Relaxed structures: In2CuAu3Sn3

Films of In2CuAu3Sn3 with (11-20) faces were cut to different thicknesses. Each has the bulk's composition, and bare surfaces. Indices refer to the conventional cell of the ordered crystal (P3m1). On the cubic axes of the simpler crystal in which Cu and In aren't told apart, (11-20) is of the type {110}. The in-plane lattice was held at the bulk's, and all atoms relaxed.

The (11-20) surface of In2CuAu3Sn3 (P3m1), 4.6 Å film, relaxed in r2SCAN:
18
Lattice="11.1869 0 0 0 7.9833 0 0 0 15.2923" pbc="T T F"
In 2.904 3.981 6.138
Sn 8.495 3.807 6.288
Sn 4.764 1.233 6.416
Au 0.121 3.844 6.434
Sn 0.909 6.602 6.395
In 10.337 1.158 6.501
Au 3.629 6.694 6.748
Au 7.555 1.307 6.964
Cu 6.034 3.307 7.508
Cu 6.034 7.299 7.785
Au 7.555 5.299 8.328
Au 3.629 2.703 8.544
In 10.337 5.149 8.792
Sn 0.909 2.611 8.897
Sn 4.764 5.224 8.876
Au 0.121 7.836 8.858
Sn 8.495 7.798 9.004
In 2.904 7.973 9.154

The (11-20) surface of In2CuAu3Sn3 (P3m1), 4.6 Å film, relaxed in PBEsol:
18
Lattice="11.1196 0 0 0 7.941 0 0 0 15.2923" pbc="T T F"
In 2.918 3.944 6.178
Sn 8.472 3.795 6.35
Sn 4.707 1.241 6.395
Sn 0.908 6.542 6.393
In 10.268 1.143 6.491
Au 0.147 3.808 6.451
Au 3.619 6.646 6.714
Au 7.474 1.323 6.949
Cu 5.965 3.322 7.49
Cu 5.965 7.293 7.802
Au 7.474 5.294 8.343
Au 3.619 2.675 8.578
In 10.268 5.114 8.802
Au 0.147 7.778 8.841
Sn 0.908 2.571 8.899
Sn 4.707 5.211 8.897
Sn 8.472 7.766 8.943
In 2.918 7.914 9.114

The (11-20) surface of In2CuAu3Sn3 (P3m1), 6.9 Å film, relaxed in r2SCAN:
27
Lattice="11.1869 0 0 0 7.9833 0 0 0 17.5846" pbc="T T F"
In 10.316 1.28 6.235
In 2.884 3.847 6.213
Sn 0.885 6.675 6.261
Sn 4.766 1.27 6.48
Au 0.056 3.967 6.485
Sn 8.386 3.954 6.463
Au 3.671 6.555 6.695
Au 7.466 1.426 6.757
Cu 6.147 7.121 7.499
In 2.697 0.005 8.792
Au 11.158 0.035 8.792
Au 3.751 2.547 8.792
Sn 0.948 2.649 8.792
Cu 6.39 2.84 8.792
Sn 4.831 5.074 8.792
Au 7.635 5.2 8.792
In 10.446 5.343 8.792
Sn 8.421 7.899 8.792
Cu 6.147 7.121 10.086
Au 7.466 1.426 10.828
Au 3.671 6.555 10.889
Sn 4.766 1.27 11.104
Au 0.056 3.967 11.1
Sn 8.386 3.954 11.121
In 10.316 1.28 11.35
Sn 0.885 6.675 11.324
In 2.884 3.847 11.371

The (11-20) surface of In2CuAu3Sn3 (P3m1), 6.9 Å film, relaxed in PBEsol:
27
Lattice="11.1196 0 0 0 7.941 0 0 0 17.5846" pbc="T T F"
In 2.867 3.836 6.243
In 10.234 1.26 6.265
Sn 0.894 6.619 6.293
Sn 4.714 1.271 6.463
Au 0.058 3.928 6.503
Sn 8.338 3.934 6.521
Au 3.666 6.528 6.655
Au 7.4 1.417 6.756
Cu 6.104 7.106 7.501
Au 0.006 0.009 8.792
Au 3.752 2.529 8.792
Sn 0.961 2.612 8.792
Cu 6.376 2.834 8.792
Sn 4.766 5.07 8.792
Au 7.547 5.221 8.792
In 10.36 5.297 8.792
In 2.733 7.916 8.792
Sn 8.384 7.888 8.792
Cu 6.104 7.106 10.083
Au 7.4 1.417 10.829
Au 3.666 6.528 10.93
Sn 4.714 1.271 11.121
Au 0.058 3.928 11.081
Sn 8.338 3.934 11.063
In 10.234 1.26 11.319
In 2.867 3.836 11.342
Sn 0.894 6.619 11.292

The (11-20) surface of In2CuAu3Sn3 (P3m1), 9.2 Å film, relaxed in r2SCAN:
36
Lattice="11.1869 0 0 0 7.9833 0 0 0 19.8768" pbc="T T F"
In 10.231 1.284 6.342
In 2.925 3.829 6.28
Sn 8.447 3.95 6.303
Sn 0.849 6.766 6.289
Sn 4.673 1.254 6.449
Au 0.093 3.983 6.425
Au 3.632 6.582 6.663
Au 7.375 1.534 6.96
Cu 6.122 7.189 7.488
Au 7.577 5.226 8.607
In 10.347 5.378 8.641
Sn 1.009 2.628 8.668
Sn 4.845 5.105 8.704
Au 11.149 0.044 8.902
Au 3.862 2.474 8.896
In 2.761 7.918 8.863
Sn 8.304 7.924 8.943
Cu 6.482 2.772 9.196
Cu 6.482 6.763 10.681
Sn 8.304 3.933 10.934
In 2.761 3.926 11.014
Au 11.149 4.035 10.975
Au 3.862 6.466 10.981
Sn 4.845 1.113 11.173
In 10.347 1.387 11.236
Sn 1.009 6.62 11.209
Au 7.577 1.235 11.27
Cu 6.122 3.198 12.389
Au 7.375 5.526 12.916
Au 3.632 2.591 13.214
Sn 4.673 5.246 13.427
In 10.231 5.276 13.535
Au 0.093 7.975 13.452
Sn 0.849 2.774 13.588
In 2.925 7.82 13.597
Sn 8.447 7.941 13.574

The (11-20) surface of In2CuAu3Sn3 (P3m1), 9.2 Å film, relaxed in PBEsol:
36
Lattice="11.1196 0 0 0 7.941 0 0 0 19.8768" pbc="T T F"
In 2.893 3.828 6.31
Sn 0.854 6.711 6.311
In 10.153 1.265 6.369
Sn 8.394 3.928 6.351
Au 0.082 3.953 6.428
Sn 4.631 1.25 6.451
Au 3.625 6.546 6.661
Au 7.308 1.534 6.985
Cu 6.062 7.181 7.563
Au 7.531 5.217 8.619
Sn 1.004 2.606 8.67
Sn 4.815 5.08 8.724
In 10.295 5.328 8.66
Au 11.101 0.022 8.894
Au 3.841 2.466 8.884
In 2.765 7.865 8.864
Sn 8.272 7.898 8.95
Cu 6.45 2.759 9.211
Cu 6.45 6.73 10.666
Sn 8.272 3.928 10.926
In 2.765 3.895 11.013
Au 11.101 3.993 10.983
Au 3.841 6.436 10.993
Sn 4.815 1.11 11.153
In 10.295 1.357 11.217
Sn 1.004 6.577 11.207
Au 7.531 1.247 11.257
Cu 6.062 3.21 12.314
Au 7.308 5.505 12.892
Au 3.625 2.576 13.216
Sn 4.631 5.22 13.426
Au 0.082 7.924 13.449
In 10.153 5.236 13.507
Sn 8.394 7.899 13.526
Sn 0.854 2.741 13.566
In 2.893 7.799 13.567
